Tetragonal Ti3Mo2Ni from first principles

This crystal was built from Ti3Mo2Al (P4/mmm) by replacing Al by Ni.

Method
Our DFT code relaxed the cell in r2SCAN, with our DFT code's soft PAW datasets, plane waves to 500 eV, Gaussian smearing of 0.1 eV. A copy was also relaxed with the hybrid HSE06 (our DFT code).

Computing times, on virtual CPUs of a shared AMD EPYC server
Method | k-points | One run
r2SCAN (our DFT code) | 12×12×4 | 36 s on 1 CPU
TPSS (VASP) | 12×12×4 | not given
HSE06 (our DFT code) | 10×10×3 | 40 s on 4 CPUs
One run is the wall time to compute the 6-atom cell from scratch, at fixed geometry with those k-points, plus any analysis of its bands, orbitals and charges, which differs between methods.

The properties listed below are for a state with no moment on Ni. The plasma energy is the unscreened one, from the bands' slopes on the Fermi surface, which was sampled on a fine grid of its own, and not on the k-mesh. It is not the plasmon's energy, which is shifted by transitions between bands. Among metals that have been measured, Drude fits to optical data mostly come within 10% of such values for simple and noble metals. They are up to about 40% lower for transition metals and their compounds, and lower still for strongly correlated ones. The mean over directions is a root mean square. The resistivity is only the part that phonons cause in a perfect, ordered crystal, by the Boltzmann equation with harmonic phonons and no thermal expansion. In tests, half of 74 compounds measured 1.1 to 2 times r2SCAN's value, or 1.2 to 2.1 times PBEsol's, in part from their defects. A quarter measured more, carbides often several times as much, and a few about a third less than was computed. With a mean free path under about 3 nm a real metal's resistivity begins to saturate. That is left out, and may be why PBEsol puts titanium's and vanadium's about 25% high. Vanadium's is 60% high in r2SCAN, which makes its coupling too strong. The mean over directions is the inverse of the mean conductivity, and is near a polycrystal's value. HSE06 tends to make a metal's bands too wide and its moments too large, so a GGA is often nearer to measurement.

Structure
The crystal is tetragonal, P4/mmm (No. 123), with a = 3.125 Å, c = 9.191 Å. Its sites are Ni 1d (1/2, 1/2, 1/2); Ti 1a (0, 0, 0), 2g (0, 0, 0.339); Mo 2h (1/2, 1/2, 0.174).

Properties
Method | Formation energy (eV/atom) | Volume per atom (Å³) | Resistivity from phonons at 300 K (mean over directions), in μΩ cm | Drude plasma energy (mean over directions), in eV
r2SCAN | −0.182 | 14.96 | 35.9 | 5.14
HSE06 | −0.131 | 14.88 | n/a | n/a

It has no band gap in r2SCAN, and the states at the Fermi level are mainly Ti d and Mo d. It has none in HSE06 either.

Stability
At 0 K, r2SCAN finds no imaginary vibration in a supercell of 192 atoms.